Relaxed structures: Si4Ge3C

In Si4Ge3C, one Si atom in 16 was replaced by B, Al or In. All runs used one cell of 32 atoms, in which the atoms and the lattice relaxed.

B substituting for Si in Si4Ge3C (P-43m), 1 in 16, relaxed in PBE (GPAW):
{"group": "R3m", "cell": {"a": 14.879, "c": 9.068}, "sites": [["B", "3a", 0, 0, 0.5343], ["C", "3a", 0, 0, 0.7266], ["C", "9b", 0.0004, 0.5002, 0.7526], ["Ge", "9b", 0.0743, 0.1486, 0.427], ["Ge", "9b", 0.1649, 0.0824, 0.08], ["Ge", "18c", 0.0831, 0.4151, 0.4167], ["Si", "9b", 0.0921, 0.1843, 0.1639], ["Si", "9b", 0.1448, 0.0724, 0.8162], ["Si", "9b", 0.1668, 0.3336, 0.862], ["Si", "18c", 0.096, 0.4109, 0.1556]]}

Al substituting for Si in Si4Ge3C (P-43m), 1 in 16, relaxed in PBE (GPAW):
{"group": "R3m", "cell": {"a": 14.968, "c": 9.247}, "sites": [["Al", "3a", 0, 0, 0.5417], ["C", "3a", 0, 0, 0.767], ["C", "9b", 0.1668, 0.3336, 0.0815], ["Ge", "9b", 0.083, 0.1661, 0.4102], ["Ge", "9b", 0.1681, 0.0841, 0.0852], ["Ge", "18c", 0.0002, 0.2492, 0.7481], ["Si", "9b", 0.0003, 0.5002, 0.529], ["Si", "9b", 0.0934, 0.1868, 0.1557], ["Si", "9b", 0.1478, 0.0739, 0.8287], ["Si", "18c", 0.0928, 0.4076, 0.1552]]}

In substituting for Si in Si4Ge3C (P-43m), 1 in 16, relaxed in PBE (GPAW):
{"group": "R3m", "cell": {"a": 15.008, "c": 9.324}, "sites": [["C", "3a", 0, 0, 0.7806], ["C", "9b", 0.167, 0.334, 0.0793], ["Ge", "9b", 0.0886, 0.1771, 0.4049], ["Ge", "9b", 0.1687, 0.0843, 0.0871], ["Ge", "18c", 0.0006, 0.2487, 0.7484], ["In", "3a", 0, 0, 0.5345], ["Si", "9b", 0.0001, 0.5001, 0.5289], ["Si", "9b", 0.094, 0.1881, 0.153], ["Si", "9b", 0.1482, 0.0741, 0.833], ["Si", "18c", 0.0916, 0.4058, 0.156]]}
